Trigonal Hf2Nb2C2SeS from first principles

Hf2Nb2C2SeS was built from HfNbCS (P-6m2) by making a 2 + 2 superlattice of S and Se (0001) planes.

VASP relaxed the cell in r2SCAN, with PBE PAW potentials (C, S, Se, Nb_sv, Hf_pv), a 520 eV cutoff, Gaussian smearing of 0.1 eV. A copy was also relaxed with PBEsol (Quantum ESPRESSO), the machine-learned potential PET-OMAD-S and mBEEF (VASP).

Computing times, on virtual CPUs of a shared Intel Xeon server
Method | k-points | One run
r2SCAN (VASP) | 11×11×1 | not given
PBEsol (Quantum ESPRESSO) | 11×11×1 | 1.9 min on 8 CPUs
r2SCAN+rVV10 (VASP) | 11×11×1 | not given
mBEEF (VASP) | 11×11×1 | not given
PET-OMAD-S | n/a | under 1 s on 1 CPU
One run is the wall time to compute the 16-atom cell from scratch, at fixed geometry with those k-points, plus any analysis of its bands, orbitals and charges, which differs between methods.

The formation energy's elemental references include diamond-cubic C and the S8 molecule. mBEEF is a meta-GGA that was fitted to molecules, solids and adsorption together. The density of states is a broadened average over interpolated bands, and can be 20% or more from the value at the Fermi level itself.

Trigonal, P3m1 (No. 156), with a = 3.383 Å, c = 23.785 Å
C 1b (1/3, 2/3, 0.1234), 1b (1/3, 2/3, 0.6232), 1b (1/3, 2/3, 0.3821), 1b (1/3, 2/3, 0.8712)
Se 1a (0, 0, 0.9974), 1c (2/3, 1/3, 0.2529)
S 1a (0, 0, 0.5026), 1c (2/3, 1/3, 0.7471)
Nb 1c (2/3, 1/3, 0.0769), 1c (2/3, 1/3, 0.5755), 1c (2/3, 1/3, 0.4298), 1c (2/3, 1/3, 0.9178)
Hf 1a (0, 0, 0.1709), 1a (0, 0, 0.6704), 1a (0, 0, 0.3350), 1a (0, 0, 0.8236)

Method | Formation energy (eV/atom) | Volume per atom (Å³) | Bulk modulus (GPa) | Density of states within 0.4 eV of E_F (states/eV per atom)
r2SCAN | −1.176 | 14.73 | n/a | 0.33
PBEsol | −1.109 | 14.35 | n/a | 0.35
PET-OMAD-S | −1.103 | 14.36 | 176 | n/a
mBEEF | −1.038 | 14.48 | n/a | 0.32

It has no band gap in r2SCAN, and the states at the Fermi level are mainly Nb d and Hf d.

At 0 K, PET-OMAD-S finds no imaginary vibration in a supercell of 64 atoms.